Relaxed structures: Ni2In3

In Ni2In3, one Ni atom in 12 was replaced by Li or Cd. All runs used one cell of 30 atoms, in which the atoms and the lattice relaxed.

Ni2In3 (P-3m1), relaxed in SOGGA (VASP):
{"group": "P-3m1", "cell": {"a": 4.334, "c": 5.264}, "sites": [["In", "1a", 0, 0, 0], ["In", "2d", "1/3", "2/3", 0.6454], ["Ni", "2d", "1/3", "2/3", 0.1403]]}

Ni2In3 (P-3m1), relaxed in HSE12s (our DFT code):
{"group": "P-3m1", "cell": {"a": 4.37, "c": 5.292}, "sites": [["In", "1a", 0, 0, 0], ["In", "2d", "1/3", "2/3", 0.351], ["Ni", "2d", "1/3", "2/3", 0.8554]]}

Li substituting for Ni in Ni2In3 (P-3m1), 1 in 12, relaxed in r2SCAN (our DFT code):
{"group": "P31m", "cell": {"a": 7.597, "c": 10.66}, "sites": [["In", "1a", 0, 0, 0.3251], ["In", "1a", 0, 0, 0.8193], ["In", "2b", "1/3", "2/3", 0.3257], ["In", "2b", "1/3", "2/3", 0.8229], ["In", "3c", 0, 0.3338, 0.677], ["In", "3c", 0, 0.3404, 0.1787], ["In", "3c", 0, 0.661, 0.9939], ["In", "3c", 0, 0.6671, 0.5008], ["Li", "1a", 0, 0, 0.0662], ["Ni", "1a", 0, 0, 0.5706], ["Ni", "2b", "1/3", "2/3", 0.0715], ["Ni", "2b", "1/3", "2/3", 0.5719], ["Ni", "3c", 0, 0.3265, 0.9311], ["Ni", "3c", 0, 0.3338, 0.4301]]}

Li substituting for Ni in Ni2In3 (P-3m1), 1 in 12, relaxed in PBEsol (our DFT code):
{"group": "P31m", "cell": {"a": 7.555, "c": 10.606}, "sites": [["In", "1a", 0, 0, 0.3245], ["In", "1a", 0, 0, 0.8193], ["In", "2b", "1/3", "2/3", 0.3251], ["In", "2b", "1/3", "2/3", 0.8226], ["In", "3c", 0, 0.3338, 0.6774], ["In", "3c", 0, 0.3399, 0.1789], ["In", "3c", 0, 0.6615, 0.9944], ["In", "3c", 0, 0.6671, 0.5007], ["Li", "1a", 0, 0, 0.0663], ["Ni", "1a", 0, 0, 0.5703], ["Ni", "2b", "1/3", "2/3", 0.0711], ["Ni", "2b", "1/3", "2/3", 0.5715], ["Ni", "3c", 0, 0.3268, 0.9312], ["Ni", "3c", 0, 0.3337, 0.4303]]}

Li substituting for Ni in Ni2In3 (P-3m1), 1 in 12, relaxed in SOGGA (VASP):
{"group": "P31m", "cell": {"a": 7.523, "c": 10.578}, "sites": [["In", "1a", 0, 0, 0.3246], ["In", "1a", 0, 0, 0.8196], ["In", "2b", "1/3", "2/3", 0.325], ["In", "2b", "1/3", "2/3", 0.8225], ["In", "3c", 0, 0.3337, 0.6775], ["In", "3c", 0, 0.3399, 0.1788], ["In", "3c", 0, 0.6621, 0.9945], ["In", "3c", 0, 0.667, 0.5008], ["Li", "1a", 0, 0, 0.0666], ["Ni", "1a", 0, 0, 0.5703], ["Ni", "2b", "1/3", "2/3", 0.0708], ["Ni", "2b", "1/3", "2/3", 0.5712], ["Ni", "3c", 0, 0.3276, 0.9312], ["Ni", "3c", 0, 0.3336, 0.4305]]}

Li substituting for Ni in Ni2In3 (P-3m1), 1 in 12, relaxed in HSE12s (our DFT code):
{"group": "P31m", "cell": {"a": 7.569, "c": 10.688}, "sites": [["In", "1a", 0, 0, 0.3265], ["In", "1a", 0, 0, 0.819], ["In", "2b", "1/3", "2/3", 0.3271], ["In", "2b", "1/3", "2/3", 0.8241], ["In", "3c", 0, 0.3341, 0.6758], ["In", "3c", 0, 0.3403, 0.1777], ["In", "3c", 0, 0.6594, 0.9941], ["In", "3c", 0, 0.6669, 0.5009], ["Li", "1a", 0, 0, 0.0659], ["Ni", "1a", 0, 0, 0.5718], ["Ni", "2b", "1/3", "2/3", 0.0734], ["Ni", "2b", "1/3", "2/3", 0.5737], ["Ni", "3c", 0, 0.3246, 0.9298], ["Ni", "3c", 0, 0.3335, 0.4284]]}

Li substituting for Ni in Ni2In3 (P-3m1), 1 in 12, relaxed in HSE06 (our DFT code):
{"group": "P31m", "cell": {"a": 7.585, "c": 10.697}, "sites": [["In", "1a", 0, 0, 0.3257], ["In", "1a", 0, 0, 0.819], ["In", "2b", "1/3", "2/3", 0.3264], ["In", "2b", "1/3", "2/3", 0.8234], ["In", "3c", 0, 0.3339, 0.6766], ["In", "3c", 0, 0.3403, 0.1783], ["In", "3c", 0, 0.6602, 0.994], ["In", "3c", 0, 0.667, 0.5008], ["Li", "1a", 0, 0, 0.0657], ["Ni", "1a", 0, 0, 0.571], ["Ni", "2b", "1/3", "2/3", 0.0722], ["Ni", "2b", "1/3", "2/3", 0.5726], ["Ni", "3c", 0, 0.3252, 0.9308], ["Ni", "3c", 0, 0.3336, 0.4294]]}

Cd substituting for Ni in Ni2In3 (P-3m1), 1 in 12, relaxed in r2SCAN (our DFT code):
{"group": "P31m", "cell": {"a": 7.651, "c": 10.717}, "sites": [["Cd", "1a", 0, 0, 0.0749], ["In", "1a", 0, 0, 0.3337], ["In", "1a", 0, 0, 0.811], ["In", "2b", "1/3", "2/3", 0.3292], ["In", "2b", "1/3", "2/3", 0.8213], ["In", "3c", 0, 0.3355, 0.6758], ["In", "3c", 0, 0.3555, 0.1811], ["In", "3c", 0, 0.6499, 0.9865], ["In", "3c", 0, 0.6664, 0.5021], ["Ni", "1a", 0, 0, 0.5708], ["Ni", "2b", "1/3", "2/3", 0.0714], ["Ni", "2b", "1/3", "2/3", 0.5734], ["Ni", "3c", 0, 0.3196, 0.9306], ["Ni", "3c", 0, 0.3336, 0.4303]]}

Cd substituting for Ni in Ni2In3 (P-3m1), 1 in 12, relaxed in PBEsol (our DFT code):
{"group": "P31m", "cell": {"a": 7.606, "c": 10.666}, "sites": [["Cd", "1a", 0, 0, 0.0748], ["In", "1a", 0, 0, 0.333], ["In", "1a", 0, 0, 0.8109], ["In", "2b", "1/3", "2/3", 0.3287], ["In", "2b", "1/3", "2/3", 0.8211], ["In", "3c", 0, 0.3355, 0.6763], ["In", "3c", 0, 0.3552, 0.1813], ["In", "3c", 0, 0.65, 0.9866], ["In", "3c", 0, 0.6664, 0.5022], ["Ni", "1a", 0, 0, 0.5704], ["Ni", "2b", "1/3", "2/3", 0.0711], ["Ni", "2b", "1/3", "2/3", 0.573], ["Ni", "3c", 0, 0.3193, 0.9308], ["Ni", "3c", 0, 0.3335, 0.4306]]}

Cd substituting for Ni in Ni2In3 (P-3m1), 1 in 12, relaxed in SOGGA (VASP):
{"group": "P31m", "cell": {"a": 7.576, "c": 10.637}, "sites": [["Cd", "1a", 0, 0, 0.0746], ["In", "1a", 0, 0, 0.3328], ["In", "1a", 0, 0, 0.8109], ["In", "2b", "1/3", "2/3", 0.3285], ["In", "2b", "1/3", "2/3", 0.8211], ["In", "3c", 0, 0.3356, 0.6764], ["In", "3c", 0, 0.3549, 0.1814], ["In", "3c", 0, 0.6503, 0.9866], ["In", "3c", 0, 0.6664, 0.5022], ["Ni", "1a", 0, 0, 0.5702], ["Ni", "2b", "1/3", "2/3", 0.0707], ["Ni", "2b", "1/3", "2/3", 0.5726], ["Ni", "3c", 0, 0.3199, 0.9309], ["Ni", "3c", 0, 0.3335, 0.431]]}

Cd substituting for Ni in Ni2In3 (P-3m1), 1 in 12, relaxed in HSE12s (our DFT code):
{"group": "P31m", "cell": {"a": 7.622, "c": 10.753}, "sites": [["Cd", "1a", 0, 0, 0.0741], ["In", "1a", 0, 0, 0.3344], ["In", "1a", 0, 0, 0.8101], ["In", "2b", "1/3", "2/3", 0.3308], ["In", "2b", "1/3", "2/3", 0.8221], ["In", "3c", 0, 0.3359, 0.6747], ["In", "3c", 0, 0.3558, 0.1808], ["In", "3c", 0, 0.6475, 0.9865], ["In", "3c", 0, 0.666, 0.5022], ["Ni", "1a", 0, 0, 0.5712], ["Ni", "2b", "1/3", "2/3", 0.0732], ["Ni", "2b", "1/3", "2/3", 0.5751], ["Ni", "3c", 0, 0.317, 0.9294], ["Ni", "3c", 0, 0.3331, 0.429]]}

Cd substituting for Ni in Ni2In3 (P-3m1), 1 in 12, relaxed in HSE06 (our DFT code):
{"group": "P31m", "cell": {"a": 7.642, "c": 10.748}, "sites": [["Cd", "1a", 0, 0, 0.0742], ["In", "1a", 0, 0, 0.3339], ["In", "1a", 0, 0, 0.8104], ["In", "2b", "1/3", "2/3", 0.3301], ["In", "2b", "1/3", "2/3", 0.8216], ["In", "3c", 0, 0.3356, 0.6753], ["In", "3c", 0, 0.3557, 0.1811], ["In", "3c", 0, 0.6486, 0.9864], ["In", "3c", 0, 0.6661, 0.5022], ["Ni", "1a", 0, 0, 0.5707], ["Ni", "2b", "1/3", "2/3", 0.072], ["Ni", "2b", "1/3", "2/3", 0.5741], ["Ni", "3c", 0, 0.3181, 0.9304], ["Ni", "3c", 0, 0.3333, 0.4298]]}
